Computed properties of Cu4AlVO6 (F222)

Cu4AlVO6 was modelled from Na4AlVO6 (F222; itself made from Na2PtO3 by substitution) by replacing Na by Cu.

We optimised the atoms and lattice with plane-wave PBE in VASP, keeping the symmetry. For comparison we relaxed it with the machine-learned potential SevenNet-l3i5.

Computing times, on virtual CPUs of a shared server
Method | k-points | One run
PBE (VASP) | 6×6×6 | 10 min on 16 CPUs
SevenNet-l3i5 | n/a | 1.8 s on 1 CPU
One run is the wall time to compute the 24-atom cell from scratch, at fixed geometry with those k-points, plus any analysis of its bands, orbitals and charges, which differs between methods.

A machine-learned potential finds that this structure, once disturbed, distorts and gains at least 65 meV per atom. The density of states is a broadened average over interpolated bands, and can be 20% or more from the value at the Fermi level itself. PBE often misses the gap of magnetic compounds like this one. The spins were started parallel, and another order may lie lower.

data_Cu4AlVO6
_symmetry_space_group_name_H-M 'F222'
_symmetry_Int_Tables_number 22
_cell_length_a 5.79
_cell_length_b 9.657
_cell_length_c 17.184
_cell_angle_alpha 90
_cell_angle_beta 90
_cell_angle_gamma 90
loop_
_atom_site_label
_atom_site_fract_x
_atom_site_fract_y
_atom_site_fract_z
O1 0.2922 0 0
O2 0.0034 0.2127 0.5912
O3 0.2582 0.0465 0.6591
O4 0.0334 0.25 0.75
Cu1 0 0 0.2517
Cu2 0 0 0.0736
Cu3 0.25 0.25 0.0038
Cu4 0.25 0.25 0.1738
Al1 0.25 0.25 0.6655
V1 0 0 0.4084

At 0 K, SevenNet-l3i5 finds it unstable, with imaginary vibration at the zone centre (down to 94i cm⁻¹).

Method | Formation energy (eV/atom) | Spin moment per atom (μB) | Volume per atom (Å³) | Density of states within 0.4 eV of E_F (states/eV per atom)
PBE | −1.243 | 0.01 | 10.01 | 0.48
SevenNet-l3i5 | n/a | n/a | 9.96 | n/a

It has no band gap in PBE, and the states at the Fermi level are mainly Cu d and V d.